Relaxed structures: MnCl2

In MnCl2, every Mn atom was replaced by Fe or Ni. Each began in the structure of MnCl2, and the atoms and the lattice relaxed within its symmetry.

NiCl2 (C2/m), spin-polarized, not the ground state, relaxed in rev-vdW-DF2 (VASP):
{"group": "C2/m", "cell": {"a": 5.976, "b": 3.452, "c": 6.008, "beta": 109.34}, "sites": [["Cl", "4i", 0.2436, 0.5, 0.2318], ["Ni", "2a", 0, 0, 0]]}

NiCl2 (C2/m), spin-polarized, not the ground state, relaxed in LDA (CP2K):
{"group": "C2/m", "cell": {"a": 5.824, "b": 3.368, "c": 5.843, "beta": 109.38}, "sites": [["Cl", "4i", 0.2438, 0.5, 0.233], ["Ni", "2a", 0, 0, 0]]}
